Relaxed structures: AgZn2AlO4

In AgZn2AlO4, one O atom in 20 was replaced by N, F or Cl. All runs used one cell of 40 atoms, in which the atoms and the lattice relaxed.

AgZn2AlO4 (I-42m), relaxed in r2SCAN+D3(BJ)-ATM:
{"group": "I-42m", "cell": {"a": 4.811, "c": 8.313}, "sites": [["Ag", "2a", 0, 0, 0], ["Al", "2b", 0, 0, 0.5], ["O", "8i", 0.2026, 0.2026, 0.3677], ["Zn", "4d", 0, 0.5, 0.25]]}

N substituting for O in AgZn2AlO4 (I-42m), 1 in 20, spin-polarized, relaxed in r2SCAN:
40
Lattice="-0.039 0.0353 8.3754 2.3859 7.2357 4.2062 -7.2394 2.4249 4.2297" pbc="T T T"
Zn 0.009 2.412 2.103
O -0.985 0.975 3.072
O 0.965 3.846 3.101
Al -0.047 0.029 4.245
Ag -2.408 2.396 4.209
Al -0.014 4.813 4.21
O -5.783 3.901 5.34
O -1.012 3.857 5.307
O 0.938 5.812 5.305
Zn -0.059 2.438 6.328
Zn -2.427 4.859 6.292
Zn -0.033 7.241 6.293
Zn -4.865 2.421 6.351
O -1.463 1.443 7.33
O -3.39 3.43 7.261
O -1.458 6.279 7.291
O -3.416 8.222 7.302
Al -2.452 2.446 8.389
Ag -4.851 4.786 8.433
Ag -0.022 4.829 8.394
Al -2.439 7.246 8.406
Ag -4.799 9.639 8.506
O -3.475 1.459 9.452
O -1.487 3.409 9.512
O -3.429 6.259 9.486
O 1.345 6.294 9.544
O -1.464 8.232 9.503
O -6.328 3.449 9.575
Zn -4.868 2.459 10.504
Zn -2.459 4.844 10.483
Zn -4.836 7.294 10.548
Zn -0.058 7.271 10.526
O -3.887 3.883 11.494
O -5.846 5.842 11.484
O -1.053 5.833 11.515
N -3.864 8.678 11.549
Ag -2.498 7.318 12.457
Al -4.858 4.881 12.582
O -3.869 5.904 13.645
Zn -4.887 7.275 14.71

N substituting for O in AgZn2AlO4 (I-42m), 1 in 20, spin-polarized, relaxed in PBEsol:
40
Lattice="-0.0413 0.0339 8.4788 2.3582 7.1696 4.2564 -7.1818 2.4094 4.2838" pbc="T T T"
Zn 0.007 2.394 2.132
O -1.003 0.991 3.121
O 0.981 3.796 3.147
Al -0.058 0.035 4.296
Ag -2.404 2.375 4.275
Al -0.006 4.755 4.267
O -1.016 3.807 5.37
O -5.74 3.881 5.407
O 0.925 5.772 5.373
Zn -4.844 2.411 6.445
Zn -0.069 2.413 6.42
Zn -2.408 4.827 6.364
Zn -0.054 7.187 6.368
O -3.364 3.412 7.348
O -1.435 1.407 7.442
O -1.444 6.218 7.395
O -3.411 8.168 7.402
Al -2.441 2.419 8.492
Ag -4.805 4.724 8.548
Ag -0.031 4.775 8.496
Al -2.433 7.188 8.513
Ag -4.753 9.551 8.661
O -3.477 1.423 9.55
O -1.476 3.384 9.628
O -3.428 6.2 9.602
O -1.458 8.17 9.628
O -6.279 3.438 9.694
O 1.309 6.225 9.656
Zn -4.834 2.434 10.62
Zn -2.455 4.795 10.605
Zn -0.06 7.208 10.657
Zn -4.804 7.254 10.691
O -3.854 3.836 11.639
O -5.813 5.808 11.632
O -1.051 5.77 11.664
N -3.84 8.608 11.713
Ag -2.477 7.243 12.469
Al -4.815 4.85 12.735
O -3.812 5.879 13.794
Zn -4.847 7.211 14.878

N substituting for O in AgZn2AlO4 (I-42m), 1 in 20, spin-polarized, relaxed in r2SCAN+D3(BJ)-ATM:
40
Lattice="-0.0411 0.0365 8.3353 2.3817 7.2266 4.1865 -7.2321 2.4226 4.2116" pbc="T T T"
Zn 0.009 2.408 2.093
O -0.985 0.974 3.056
O 0.964 3.84 3.087
Al -0.048 0.029 4.226
Ag -2.405 2.392 4.189
Al -0.014 4.806 4.191
O -5.779 3.897 5.316
O -1.013 3.853 5.284
O 0.936 5.806 5.281
Zn -4.863 2.42 6.323
Zn -0.063 2.437 6.3
Zn -2.426 4.855 6.263
Zn -0.035 7.233 6.264
O -3.388 3.427 7.225
O -1.462 1.441 7.297
O -1.457 6.272 7.257
O -3.414 8.212 7.266
Al -2.452 2.445 8.35
Ag -4.847 4.778 8.395
Ag -0.023 4.822 8.355
Al -2.439 7.238 8.367
Ag -4.793 9.625 8.466
O -3.475 1.458 9.409
O -3.43 6.253 9.442
O -6.325 3.447 9.534
O -1.488 3.407 9.469
O 1.338 6.288 9.501
O -1.466 8.224 9.46
Zn -2.46 4.839 10.433
Zn -4.864 2.458 10.453
Zn -4.832 7.288 10.5
Zn -0.062 7.264 10.478
O -3.884 3.878 11.44
O -5.842 5.837 11.429
O -1.056 5.827 11.46
N -3.861 8.668 11.498
Ag -2.496 7.309 12.397
Al -4.855 4.877 12.523
O -3.868 5.899 13.582
Zn -4.886 7.266 14.641

F substituting for O in AgZn2AlO4 (I-42m), 1 in 20, relaxed in r2SCAN:
40
Lattice="0.0066 -0.0045 8.4068 2.4481 7.2639 4.2014 -7.2497 2.3927 4.1966" pbc="T T T"
Ag -0.008 0.016 0.024
Zn 0.029 2.422 2.104
O -0.953 0.949 3.06
O 1.004 3.856 3.096
Ag -2.391 2.408 4.159
Al 0 4.826 4.182
Al -0.053 0.046 4.257
O -5.772 3.835 5.315
O -0.972 3.85 5.295
O 0.985 5.803 5.3
Zn -4.593 2.538 6.137
Zn -0.033 2.403 6.312
Zn -2.368 4.866 6.3
Zn 0.021 7.26 6.301
O -1.451 1.417 7.296
O -3.334 3.433 7.319
O -1.412 6.296 7.302
O -3.376 8.233 7.309
Al -2.394 2.407 8.42
Ag -4.821 4.814 8.402
Ag -0.01 4.844 8.433
Al -2.394 7.261 8.412
O -3.404 1.438 9.504
O -6.266 3.374 9.505
O -1.414 3.364 9.533
O -3.356 6.282 9.537
O 1.473 6.268 9.512
O -1.402 8.222 9.525
Zn -4.953 7.031 10.324
Zn -4.836 2.403 10.525
Zn -2.392 4.806 10.505
Zn 0.031 7.232 10.526
O -3.847 3.848 11.492
O -5.844 5.768 11.51
O -0.955 5.794 11.475
F -3.873 8.718 11.544
Al -4.817 4.83 12.597
Ag -2.31 7.178 12.724
O -3.838 5.812 13.697
Zn -4.801 7.236 14.727

F substituting for O in AgZn2AlO4 (I-42m), 1 in 20, relaxed in PBEsol:
40
Lattice="0.0109 -0.007 8.529 2.4279 7.1982 4.2616 -7.1795 2.3696 4.2532" pbc="T T T"
Zn 0.027 2.397 2.133
O -0.952 0.95 3.112
O 1 3.812 3.14
Ag -2.37 2.389 4.227
Al 0.001 4.783 4.242
Al -0.043 0.042 4.313
O -5.732 3.785 5.376
O -0.97 3.805 5.367
O 0.99 5.762 5.367
Zn -4.54 2.519 6.219
Zn -0.028 2.378 6.398
Zn -2.344 4.82 6.39
Zn 0.029 7.196 6.389
O -1.432 1.398 7.397
O -3.319 3.416 7.432
O -1.383 6.229 7.404
O -3.351 8.166 7.418
Ag -0.007 0.015 8.538
Al -2.369 2.388 8.535
Ag -4.778 4.786 8.531
Al -2.364 7.193 8.528
Ag -0.009 4.806 8.555
O -3.375 1.42 9.638
O -6.189 3.351 9.633
O 1.46 6.197 9.642
O -1.383 3.341 9.659
O -3.318 6.21 9.668
O -1.368 8.151 9.652
Zn -4.909 6.951 10.461
Zn -4.788 2.379 10.678
Zn -2.359 4.757 10.656
Zn 0.039 7.16 10.671
O -0.952 5.752 11.646
O -3.795 3.802 11.659
O -5.796 5.726 11.678
F -3.806 8.628 11.711
Al -4.771 4.78 12.774
Ag -2.259 7.084 12.958
O -3.795 5.76 13.892
Zn -4.75 7.169 14.938

F substituting for O in AgZn2AlO4 (I-42m), 1 in 20, relaxed in r2SCAN+D3(BJ)-ATM:
40
Lattice="0.0089 -0.0064 8.3656 2.445 7.2526 4.1799 -7.2394 2.3895 4.1734" pbc="T T T"
Ag -0.009 0.018 0.02
Zn 0.029 2.418 2.094
O -0.953 0.948 3.042
O 1.005 3.85 3.079
Ag -2.389 2.404 4.139
Al -0.051 0.045 4.233
Al 0.002 4.819 4.162
O -5.764 3.828 5.29
O -0.969 3.843 5.269
O 0.985 5.796 5.275
Zn -4.591 2.53 6.11
Zn -0.028 2.399 6.278
Zn -2.365 4.856 6.267
Zn 0.02 7.249 6.268
O -1.447 1.414 7.256
O -3.33 3.427 7.283
O -1.41 6.285 7.263
O -3.371 8.221 7.272
Al -2.389 2.402 8.377
Ag -4.81 4.811 8.363
Ag -0.012 4.836 8.39
Al -2.39 7.249 8.371
O -3.399 1.432 9.455
O -6.253 3.367 9.453
O -1.409 3.356 9.487
O -3.349 6.272 9.495
O 1.475 6.253 9.462
O -1.397 8.208 9.479
Zn -4.944 7.025 10.276
Zn -4.828 2.396 10.471
Zn -2.387 4.797 10.453
Zn 0.035 7.218 10.471
O -3.839 3.839 11.432
O -0.951 5.784 11.417
O -5.835 5.759 11.452
F -3.866 8.706 11.471
Al -4.808 4.819 12.534
Ag -2.31 7.169 12.652
O -3.828 5.801 13.628
Zn -4.79 7.223 14.651

Cl substituting for O in AgZn2AlO4 (I-42m), 1 in 20, relaxed in r2SCAN:
40
Lattice="-0.0296 0.0347 8.533 2.4396 7.3044 4.2874 -7.2813 2.4142 4.3012" pbc="T T T"
Zn 0.039 2.425 2.126
O -0.983 0.991 3.146
O 0.975 3.865 3.166
Ag -2.414 2.487 4.217
Al -0.041 4.837 4.248
Ag -7.274 2.415 4.303
Al -0.198 0.187 4.482
O 0.958 5.83 5.34
O -5.809 3.884 5.38
O -1.008 3.891 5.401
Zn -4.521 2.628 6.141
Zn -2.387 4.914 6.44
Zn 0.048 7.287 6.418
Zn -0.116 2.482 6.506
O -1.408 6.346 7.424
O -3.404 8.283 7.435
O -1.533 1.455 7.464
O -3.359 3.487 7.45
Ag -4.914 4.772 8.54
Al -2.409 7.307 8.527
Al -2.448 2.468 8.593
Ag -0.005 4.91 8.593
O -3.391 6.282 9.596
O -1.413 8.285 9.63
O -3.433 1.54 9.737
O -1.435 3.429 9.678
O -6.379 3.488 9.794
O 1.371 6.373 9.77
Zn -5.033 6.974 10.38
Zn -2.447 4.859 10.645
Zn -4.891 2.49 10.741
Zn -0.083 7.323 10.772
O -3.911 3.967 11.693
O -1.041 5.836 11.663
O -5.911 5.867 11.718
Cl -3.738 8.615 11.741
Al -4.881 4.942 12.817
Ag -2.188 7.119 13.16
O -3.938 5.891 13.982
Zn -4.897 7.317 15.018

Cl substituting for O in AgZn2AlO4 (I-42m), 1 in 20, relaxed in PBEsol:
40
Lattice="-0.0263 0.0309 8.6433 2.4199 7.2347 4.3407 -7.2122 2.3886 4.3532" pbc="T T T"
Zn 0.04 2.401 2.153
O -0.988 0.993 3.179
O 0.977 3.82 3.205
Ag -2.392 2.457 4.298
Al -0.038 4.789 4.304
Ag -7.207 2.392 4.354
Al -0.203 0.192 4.529
O -5.768 3.834 5.438
O 0.964 5.785 5.403
O -1.002 3.839 5.469
Zn -4.478 2.607 6.228
Zn -2.358 4.872 6.515
Zn 0.047 7.216 6.488
Zn -0.109 2.45 6.589
O -1.377 6.275 7.523
O -3.38 8.209 7.536
O -1.509 1.429 7.559
O -3.339 3.47 7.55
Al -2.38 7.233 8.638
Al -2.424 2.445 8.697
Ag -4.866 4.737 8.663
Ag -0.003 4.856 8.698
O -3.353 6.205 9.722
O -1.406 3.401 9.793
O -1.385 8.207 9.755
O -3.409 1.513 9.851
O -6.302 3.457 9.904
O 1.354 6.294 9.879
Zn -4.981 6.904 10.517
Zn -2.416 4.799 10.786
Zn -4.844 2.458 10.877
Zn -0.073 7.244 10.907
O -3.857 3.906 11.848
O -1.038 5.785 11.821
O -5.856 5.816 11.868
Cl -3.689 8.522 11.883
Al -4.828 4.886 12.978
Ag -2.17 7.054 13.314
O -3.887 5.838 14.155
Zn -4.846 7.243 15.206

Cl substituting for O in AgZn2AlO4 (I-42m), 1 in 20, relaxed in r2SCAN+D3(BJ)-ATM:
40
Lattice="-0.0297 0.0348 8.4967 2.4352 7.2926 4.2692 -7.27 2.4109 4.283" pbc="T T T"
Zn 0.039 2.421 2.118
O -0.981 0.989 3.129
O 0.974 3.858 3.153
Ag -2.41 2.482 4.197
Al -0.042 4.829 4.23
Ag -7.262 2.412 4.286
Al -0.197 0.186 4.463
O 0.956 5.823 5.317
O -5.802 3.878 5.358
O -1.008 3.884 5.379
Zn -4.515 2.623 6.114
Zn -2.384 4.906 6.412
Zn 0.048 7.276 6.389
Zn -0.116 2.479 6.481
O -1.53 1.452 7.432
O -3.355 3.482 7.419
O -1.405 6.335 7.39
O -3.4 8.271 7.402
Ag -4.906 4.764 8.508
Al -2.405 7.295 8.49
Al -2.445 2.464 8.558
Ag -0.006 4.903 8.556
O -1.432 3.424 9.638
O -3.386 6.272 9.555
O -1.411 8.272 9.589
O -3.43 1.538 9.698
O 1.368 6.361 9.73
O -6.369 3.484 9.755
Zn -5.026 6.965 10.333
Zn -2.445 4.85 10.598
Zn -4.884 2.487 10.696
Zn -0.083 7.311 10.727
O -3.905 3.961 11.643
O -1.041 5.826 11.61
O -5.903 5.861 11.669
Cl -3.732 8.6 11.691
Al -4.873 4.936 12.764
Ag -2.185 7.108 13.102
O -3.932 5.883 13.926
Zn -4.891 7.305 14.955
